Relaxed structures: Sc3InO6

In Sc3InO6, every In atom was replaced by Al or La. Each began in the structure of Sc3InO6, and the atoms and the lattice relaxed within its symmetry.

Sc3LaO6 (R3), held on the lattice of Sc3InO6, relaxed in PBE (VASP):
{"group": "R3", "cell": {"a": 5.418, "c": 14.508}, "sites": [["La", "3a", 0, 0, 0.619], ["O", "9b", 0.0281, 0.3468, 0.4239], ["O", "9b", 0.0926, 0.736, 0.9195], ["Sc", "3a", 0, 0, 0.1459], ["Sc", "3a", 0, 0, 0.3579], ["Sc", "3a", 0, 0, 0.847]]}
